Relaxed structures: Sn3GeO8

Biaxial strain was applied to Sn3GeO8 in the (001) plane. Positive strain is tensile. Indices refer to the conventional cell of the ordered crystal (Immm). On the tetragonal axes of the simpler crystal in which Sn and Ge aren't told apart, (001) is of the type {110}. The atoms and the rest of the lattice relaxed, so that the only stress is the imposed one.

Sn3GeO8 (Immm), relaxed in HSE06 (VASP):
{"group": "Immm", "cell": {"a": 6.224, "b": 6.607, "c": 6.625}, "sites": [["Ge", "2c", 0, 0, 0.5], ["O", "4g", 0, 0.1972, 0], ["O", "4h", 0, 0.2975, 0.5], ["O", "8m", 0.2325, 0, 0.3128], ["Sn", "2d", 0, 0.5, 0], ["Sn", "4e", 0.2493, 0, 0]]}

Sn3GeO8 (Immm), -0.8% biaxial strain in the (001) plane, relaxed in HSE06 (VASP):
{"group": "Immm", "cell": {"a": 6.174, "b": 6.554, "c": 6.642}, "sites": [["Ge", "2c", 0, 0, 0.5], ["O", "4g", 0, 0.1972, 0], ["O", "4h", 0, 0.2966, 0.5], ["O", "8m", 0.2327, 0, 0.3124], ["Sn", "2d", 0, 0.5, 0], ["Sn", "4e", 0.2496, 0, 0]]}

Sn3GeO8 (Immm), -0.8% biaxial strain in the (001) plane, relaxed in PBEsol (VASP):
{"group": "Immm", "cell": {"a": 6.22, "b": 6.577, "c": 6.663}, "sites": [["Ge", "2c", 0, 0, 0.5], ["O", "4g", 0, 0.1969, 0], ["O", "4h", 0, 0.2966, 0.5], ["O", "8m", 0.2328, 0, 0.3124], ["Sn", "2d", 0, 0.5, 0], ["Sn", "4e", 0.2498, 0, 0]]}

Sn3GeO8 (Immm), -0.8% biaxial strain in the (001) plane, relaxed in r2SCAN (VASP):
{"group": "Immm", "cell": {"a": 6.203, "b": 6.564, "c": 6.653}, "sites": [["Ge", "2c", 0, 0, 0.5], ["O", "4g", 0, 0.1972, 0], ["O", "4h", 0, 0.2962, 0.5], ["O", "8m", 0.2328, 0, 0.312], ["Sn", "2d", 0, 0.5, 0], ["Sn", "4e", 0.2496, 0, 0]]}

Sn3GeO8 (Immm), -1.6% biaxial strain in the (001) plane, relaxed in HSE06 (VASP):
{"group": "Immm", "cell": {"a": 6.124, "b": 6.501, "c": 6.66}, "sites": [["Ge", "2c", 0, 0, 0.5], ["O", "4g", 0, 0.1972, 0], ["O", "4h", 0, 0.2958, 0.5], ["O", "8m", 0.2328, 0, 0.3119], ["Sn", "2d", 0, 0.5, 0], ["Sn", "4e", 0.2499, 0, 0]]}

Sn3GeO8 (Immm), -1.6% biaxial strain in the (001) plane, relaxed in PBEsol (VASP):
{"group": "Immm", "cell": {"a": 6.17, "b": 6.524, "c": 6.682}, "sites": [["Ge", "2c", 0, 0, 0.5], ["O", "4g", 0, 0.1969, 0], ["O", "4h", 0, 0.2958, 0.5], ["O", "8m", 0.2329, 0, 0.3119], ["Sn", "2d", 0, 0.5, 0], ["Sn", "4e", 0.25, 0.5, 0.5]]}

Sn3GeO8 (Immm), -1.6% biaxial strain in the (001) plane, relaxed in r2SCAN (VASP):
{"group": "Immm", "cell": {"a": 6.153, "b": 6.512, "c": 6.671}, "sites": [["Ge", "2c", 0, 0, 0.5], ["O", "4g", 0, 0.1972, 0], ["O", "4h", 0, 0.2954, 0.5], ["O", "8m", 0.2329, 0, 0.3115], ["Sn", "2d", 0, 0.5, 0], ["Sn", "4e", 0.2499, 0, 0]]}

Sn3GeO8 (Immm), -2.4% biaxial strain in the (001) plane, relaxed in HSE06 (VASP):
{"group": "Immm", "cell": {"a": 6.075, "b": 6.448, "c": 6.679}, "sites": [["Ge", "2c", 0, 0, 0.5], ["O", "4g", 0, 0.1972, 0], ["O", "4h", 0, 0.295, 0.5], ["O", "8m", 0.233, 0, 0.3114], ["Sn", "2d", 0, 0.5, 0], ["Sn", "4e", 0.2498, 0.5, 0.5]]}

Sn3GeO8 (Immm), -2.4% biaxial strain in the (001) plane, relaxed in PBEsol (VASP):
{"group": "Immm", "cell": {"a": 6.12, "b": 6.471, "c": 6.7}, "sites": [["Ge", "2c", 0, 0, 0.5], ["O", "4g", 0, 0.1969, 0], ["O", "4h", 0, 0.295, 0.5], ["O", "8m", 0.233, 0, 0.3114], ["Sn", "2d", 0, 0.5, 0], ["Sn", "4e", 0.2497, 0.5, 0.5]]}

Sn3GeO8 (Immm), -2.4% biaxial strain in the (001) plane, relaxed in r2SCAN (VASP):
{"group": "Immm", "cell": {"a": 6.103, "b": 6.459, "c": 6.689}, "sites": [["Ge", "2c", 0, 0, 0.5], ["O", "4g", 0, 0.1972, 0], ["O", "4h", 0, 0.2946, 0.5], ["O", "8m", 0.2331, 0, 0.311], ["Sn", "2d", 0, 0.5, 0], ["Sn", "4e", 0.2498, 0.5, 0.5]]}

Sn3GeO8 (Immm), -2.4% biaxial strain in the (001) plane, other dimensions held, relaxed in HSE06 (VASP):
{"group": "Immm", "cell": {"a": 6.075, "b": 6.448, "c": 6.624}, "sites": [["Ge", "2c", 0, 0, 0.5], ["O", "4g", 0, 0.1975, 0], ["O", "4h", 0, 0.2948, 0.5], ["O", "8m", 0.2329, 0, 0.3112], ["Sn", "2d", 0, 0.5, 0], ["Sn", "4e", 0.2499, 0.5, 0.5]]}

Sn3GeO8 (Immm), -2.4% biaxial strain in the (001) plane, other dimensions held, relaxed in PBEsol (VASP):
{"group": "Immm", "cell": {"a": 6.12, "b": 6.471, "c": 6.646}, "sites": [["Ge", "2c", 0, 0, 0.5], ["O", "4g", 0, 0.1971, 0], ["O", "4h", 0, 0.2949, 0.5], ["O", "8m", 0.2329, 0, 0.3113], ["Sn", "2d", 0, 0.5, 0], ["Sn", "4e", 0.2497, 0.5, 0.5]]}

Sn3GeO8 (Immm), -2.4% biaxial strain in the (001) plane, other dimensions held, relaxed in r2SCAN (VASP):
{"group": "Immm", "cell": {"a": 6.103, "b": 6.459, "c": 6.635}, "sites": [["Ge", "2c", 0, 0, 0.5], ["O", "4g", 0, 0.1975, 0], ["O", "4h", 0, 0.2945, 0.5], ["O", "8m", 0.2329, 0, 0.3109], ["Sn", "2d", 0, 0.5, 0], ["Sn", "4e", 0.2498, 0.5, 0.5]]}
